Relaxed structures: RhPtO4

Films of RhPtO4 with (010) faces were cut to different thicknesses. Each has the bulk's composition, and bare surfaces. Indices refer to the conventional cell of the ordered crystal (Cmmm). On the tetragonal axes of the simpler crystal in which Rh and Pt aren't told apart, (010) is of the type {110}. The in-plane lattice was held at the bulk's, and all atoms relaxed.

RhPtO4 (Cmmm), relaxed in PBE (VASP):
{"group": "Cmmm", "cell": {"a": 6.422, "b": 6.472, "c": 3.16}, "sites": [["O", "4g", 0.1905, 0.5, 0], ["O", "4j", 0, 0.1931, 0.5], ["Pt", "2a", 0, 0, 0], ["Rh", "2c", 0, 0.5, 0.5]]}

The (010) surface of RhPtO4 (Cmmm), 6.5 Å film, relaxed in PBE (VASP):
12
Lattice="3.1595 0 0 0 6.4223 0 0 0 18.7368" pbc="T T F"
O 1.58 3.211 6.467
O 0 1.206 7.608
O 0 5.217 7.608
Pt 0 3.211 7.69
Rh 1.58 0 7.843
O 1.58 3.211 8.956
O 1.58 0 9.781
Rh 1.58 3.211 10.894
Pt 0 0 11.046
O 0 2.005 11.129
O 0 4.417 11.129
O 1.58 0 12.27

The (010) surface of RhPtO4 (Cmmm), 9.7 Å film, relaxed in PBE (VASP):
18
Lattice="3.1595 0 0 0 6.4223 0 0 0 21.9733" pbc="T T F"
O 1.58 3.211 6.503
O 0 1.209 7.592
O 0 5.214 7.592
Pt 0 3.211 7.731
Rh 1.58 0 7.791
O 1.58 3.211 8.996
O 1.58 0 9.716
Pt 0 0 10.987
O 0 1.986 10.987
Rh 1.58 3.211 10.987
O 0 4.437 10.987
O 1.58 0 12.258
O 1.58 3.211 12.978
Rh 1.58 0 14.182
Pt 0 3.211 14.243
O 0 1.209 14.381
O 0 5.214 14.381
O 1.58 3.211 15.47

The (010) surface of RhPtO4 (Cmmm), 12.9 Å film, relaxed in PBE (VASP):
24
Lattice="3.1595 0 0 0 6.4223 0 0 0 25.2098" pbc="T T F"
O 1.58 3.211 6.483
O 0 1.205 7.589
O 0 5.217 7.589
Pt 0 3.211 7.707
Rh 1.58 0 7.809
O 1.58 3.211 8.968
O 1.58 0 9.748
Pt 0 0 11.022
O 0 1.986 10.965
Rh 1.58 3.211 10.957
O 0 4.437 10.965
O 1.58 0 12.275
O 1.58 3.211 12.934
O 0 1.226 14.244
Pt 0 3.211 14.188
O 0 5.197 14.244
Rh 1.58 0 14.253
O 1.58 3.211 15.461
O 1.58 0 16.242
Rh 1.58 3.211 17.401
Pt 0 0 17.503
O 0 2.006 17.62
O 0 4.416 17.62
O 1.58 0 18.727
